Relaxed structures: Mg2Sc6N

Films of Mg2Sc6N with (111) faces were cut to different thicknesses. Each has the bulk's composition, and bare surfaces. Indices refer to the conventional cell of the ordered crystal (Fm-3m). The in-plane lattice was held at the bulk's, and all atoms relaxed.

The (111) surface of Mg2Sc6N (Fm-3m), 5.2 Å film, relaxed in r2SCAN:
9
Lattice="6.4604 0 0 -3.2302 5.5949 0 0 0 15.612" pbc="T T F"
Sc -1.517 2.854 6.515
Sc 1.517 2.854 6.515
Sc 0 5.481 6.515
Mg 0 0 6.64
N 0 3.73 7.806
Mg 3.23 1.865 8.972
Sc 0 1.979 9.097
Sc -1.517 4.606 9.097
Sc 1.517 4.606 9.097

The (111) surface of Mg2Sc6N (Fm-3m), 5.2 Å film, relaxed in PBEsol:
9
Lattice="6.398 0 0 -3.199 5.5408 0 0 0 15.612" pbc="T T F"
Sc -1.505 2.825 6.531
Sc 1.505 2.825 6.531
Sc 0 5.432 6.531
Mg 0 0 6.637
N 0 3.694 7.806
Mg 3.199 1.847 8.975
Sc 0 1.956 9.081
Sc -1.505 4.563 9.081
Sc 1.505 4.563 9.081

The (111) surface of Mg2Sc6N (Fm-3m), 10.4 Å film, relaxed in r2SCAN:
18
Lattice="6.4604 0 0 -3.2302 5.5949 0 0 0 20.836" pbc="T T F"
Mg 0 0 6.483
Sc -1.529 2.847 6.473
Sc 1.529 2.847 6.473
Sc 0 5.495 6.473
N 0 3.73 7.825
Sc 0 1.93 9.055
Mg 3.23 1.865 9.059
Sc -1.559 4.63 9.055
Sc 1.559 4.63 9.055
Sc 1.672 0.965 11.781
Sc 4.789 0.965 11.781
Mg 0 3.73 11.777
Sc 3.23 3.665 11.781
N 3.23 1.865 13.011
Mg 0 0 14.353
Sc 3.23 0.1 14.363
Sc 1.702 2.748 14.363
Sc 4.759 2.748 14.363

The (111) surface of Mg2Sc6N (Fm-3m), 10.4 Å film, relaxed in PBEsol:
18
Lattice="6.398 0 0 -3.199 5.5408 0 0 0 20.836" pbc="T T F"
Mg 0 0 6.523
Sc -1.515 2.819 6.522
Sc 1.515 2.819 6.522
Sc 0 5.443 6.522
N 0 3.694 7.846
Mg 3.199 1.847 9.075
Sc 0 1.911 9.071
Sc -1.544 4.586 9.071
Sc 1.544 4.586 9.071
Sc 1.655 0.955 11.765
Sc 4.743 0.955 11.765
Sc 3.199 3.63 11.765
Mg 0 3.694 11.761
N 3.199 1.847 12.99
Mg 0 0 14.313
Sc 3.199 0.097 14.314
Sc 1.684 2.722 14.314
Sc 4.714 2.722 14.314

The (111) surface of Mg2Sc6N (Fm-3m), 15.7 Å film, relaxed in r2SCAN:
27
Lattice="6.4604 0 0 -3.2302 5.5949 0 0 0 26.06" pbc="T T F"
Sc -1.528 2.848 6.444
Sc 1.528 2.848 6.444
Sc 0 5.494 6.444
Mg 0 0 6.454
N 0 3.73 7.798
Sc 0 1.928 9.018
Mg 3.23 1.865 9.031
Sc -1.561 4.631 9.018
Sc 1.561 4.631 9.018
Sc 1.667 0.963 11.741
Sc 4.793 0.963 11.741
Mg 0 3.73 11.71
Sc 3.23 3.669 11.741
N 3.23 1.865 13.03
Sc 3.23 0.06 14.319
Sc 1.667 2.767 14.319
Sc 4.793 2.767 14.319
Mg 0 0 14.35
Sc 0 1.802 17.042
Mg 3.23 1.865 17.029
Sc -1.669 4.694 17.042
Sc 1.669 4.694 17.042
N 0 0 18.262
Sc 1.528 0.882 19.616
Sc 4.932 0.882 19.616
Mg 0 3.73 19.606
Sc 3.23 3.831 19.616

The (111) surface of Mg2Sc6N (Fm-3m), 15.7 Å film, relaxed in PBEsol:
27
Lattice="6.398 0 0 -3.199 5.5408 0 0 0 26.06" pbc="T T F"
Mg 0 0 6.519
Sc -1.515 2.819 6.519
Sc 1.515 2.819 6.519
Sc 0 5.444 6.519
N 0 3.694 7.842
Mg 3.199 1.847 9.07
Sc 0 1.909 9.063
Sc -1.546 4.586 9.063
Sc 1.546 4.586 9.063
Mg 0 3.694 11.72
Sc 1.65 0.952 11.755
Sc 4.748 0.952 11.755
Sc 3.199 3.636 11.755
N 3.199 1.847 13.03
Mg 0 0 14.34
Sc 3.199 0.058 14.305
Sc 1.65 2.741 14.305
Sc 4.748 2.741 14.305
Sc 0 1.785 16.997
Mg 3.199 1.847 16.99
Sc -1.653 4.648 16.997
Sc 1.653 4.648 16.997
N 0 0 18.218
Sc 1.515 0.875 19.541
Sc 4.883 0.875 19.541
Mg 0 3.694 19.541
Sc 3.199 3.791 19.541

The (111) surface of Mg2Sc6N (Fm-3m), 20.9 Å film, relaxed in r2SCAN:
36
Lattice="6.4604 0 0 -3.2302 5.5949 0 0 0 31.2839" pbc="T T F"
Mg 0 0 6.429
Sc -1.528 2.848 6.418
Sc 1.528 2.848 6.418
Sc 0 5.494 6.418
N 0 3.73 7.774
Sc 0 1.927 8.993
Mg 3.23 1.865 9.006
Sc -1.561 4.631 8.993
Sc 1.561 4.631 8.993
Sc 1.668 0.963 11.717
Sc 4.792 0.963 11.717
Mg 0 3.73 11.681
Sc 3.23 3.669 11.717
N 3.23 1.865 13.007
Mg 0 0 14.32
Sc 3.23 0.057 14.284
Sc 1.665 2.769 14.284
Sc 4.796 2.769 14.284
Sc 0 1.808 17
Mg 3.23 1.865 16.964
Sc -1.665 4.691 17
Sc 1.665 4.691 17
N 0 0 18.277
Sc 1.562 0.902 19.567
Sc 4.898 0.902 19.567
Mg 0 3.73 19.602
Sc 3.23 3.791 19.567
Mg 0 0 22.278
Sc -1.561 2.829 22.291
Sc 1.561 2.829 22.291
Sc 0 5.532 22.291
N 0 3.73 23.51
Mg 3.23 1.865 24.855
Sc 0 1.966 24.866
Sc -1.528 4.612 24.866
Sc 1.528 4.612 24.866

The (111) surface of Mg2Sc6N (Fm-3m), 20.9 Å film, relaxed in PBEsol:
36
Lattice="6.398 0 0 -3.199 5.5408 0 0 0 31.2839" pbc="T T F"
Mg 0 0 6.519
Sc -1.515 2.819 6.519
Sc 1.515 2.819 6.519
Sc 0 5.444 6.519
N 0 3.694 7.843
Mg 3.199 1.847 9.071
Sc 0 1.909 9.062
Sc -1.546 4.586 9.062
Sc 1.546 4.586 9.062
Mg 0 3.694 11.718
Sc 1.65 0.952 11.756
Sc 4.748 0.952 11.756
Sc 3.199 3.636 11.756
N 3.199 1.847 13.03
Mg 0 0 14.333
Sc 3.199 0.055 14.298
Sc 1.647 2.743 14.298
Sc 4.75 2.743 14.298
Sc 0 1.792 16.986
Mg 3.199 1.847 16.951
Sc -1.647 4.645 16.986
Sc 1.647 4.645 16.986
N 0 0 18.254
Sc 1.549 0.895 19.528
Sc 4.849 0.895 19.528
Sc 3.199 3.752 19.528
Mg 0 3.694 19.566
Mg 0 0 22.213
Sc -1.546 2.801 22.222
Sc 1.546 2.801 22.222
Sc 0 5.479 22.222
N 0 3.694 23.441
Mg 3.199 1.847 24.765
Sc 0 1.944 24.765
Sc -1.515 4.569 24.765
Sc 1.515 4.569 24.765
